Li3Co4NbO8 (C2/m)

The starting structure is Materials Project mp-772083.

Method
VASP relaxed the atoms and the lattice in PBE+U, with PBE PAW potentials (Li_sv, O, Co, Nb_pv), a 520 eV cutoff, Gaussian smearing of 0.05 eV, U = 3.32 eV on Co d and 5×5×5 k-points along the computed cell's own vectors. r2SCAN was run once at that geometry, with no U, from the same starting spins. The spins are collinear and spin–orbit coupling is left out, so no moment has an orbital part. An atom's moment is the part within a sphere round it, so the atoms' moments needn't add up to the cell's. In a test, such moments on V to Ni lay typically 0.2 to 0.4 μB from measured ordered moments. In a test, a search of spin orders like the one below ended with antiparallel spins for three in four known antiferromagnets, and with parallel ones for seven in eight ferromagnets.

Computing times, on virtual CPUs of a shared Intel Xeon server
Method | k-points | Work | Runs | Total CPU time
PBE+U (VASP) | 5×5×5 | 1 cell of 16 atoms, relaxed | 6 | 3.9 h
r2SCAN (VASP) | 5×5×5 | 1 cell of 16 atoms, fixed geometry | 1 | 90 min
A total includes any relaxation, mostly from another method's geometry, and further runs for band edges, spin states, other properties or references, whose cells and meshes can differ.

The PBE+U formation energy is against the pure elements, each relaxed by the same method but with no U on Co. It includes the fitted corrections of Wang et al. (2021) that the Materials Project uses: −0.687 eV for each O and −1.638 eV for each Co. In a test on known compounds, such values lay typically 0.05 eV per atom from measured enthalpies, and over 0.18 in one case of ten. It doesn't show whether the crystal is stable against other compounds.

Results
Net spin moment of the 16-atom cell: PBE+U gives 0.00 μB, r2SCAN gives 0.00 μB
Formation energy: PBE+U gives −1.966 eV/atom
Volume: PBE+U gives 9.71 Å³ per atom

In PBE+U the state given has antiparallel spins that cancel, and a gap at the computed k-points. Its spins started with sizes of 4 μB on Co. The crystal was first relaxed from a start with parallel spins, and two other patterns of signs were then tried at that geometry. The lower lay 36 meV per atom of Co below the first state, so it was relaxed in its turn and is the one given. The first had parallel spins, with a net moment of 12.00 μB for this cell. An order that wasn't tried may lie lower. The relaxation kept the symmetry of the atoms and their starting spins. Any distortions of under 0.02 Å were then averaged out.

Structure
The crystal is monoclinic (C2/m). Its 16-atom cell in JSON:
{"lattice_angstrom": [[5.1583, -3.0468, 0.0052], [5.1583, 3.0468, 0.0052], [-3.5759, 0.0, 4.937]], "species": ["Li", "Li", "Li", "O", "O", "O", "O", "O", "O", "O", "O", "Co", "Co", "Co", "Co", "Nb"], "fractional": [[0.0, 0.5, 0.0], [0.5, 0.0, 0.0], [0.0, 0.0, 0.5], [0.2593, 0.2593, 0.7594], [0.7329, 0.257, 0.233], [0.257, 0.7329, 0.233], [0.7407, 0.7407, 0.2406], [0.7504, 0.7504, 0.7295], [0.2671, 0.743, 0.767], [0.743, 0.2671, 0.767], [0.2496, 0.2496, 0.2705], [0.0, 0.0, 0.0], [0.5, 0.0, 0.5], [0.0, 0.5, 0.5], [0.5, 0.5, 0.5], [0.5, 0.5, 0.0]]}

Spin moments in μB, in the same order of atoms:
PBE+U: 0.00 0.00 0.00 0.00 −0.04 0.04 0.00 0.00 −0.04 0.04 0.00 2.66 2.69 −2.69 −2.65 0.00
r2SCAN: 0.00 0.00 0.00 0.00 −0.05 0.05 0.00 0.00 −0.05 0.05 0.00 2.60 2.64 −2.65 −2.59 0.00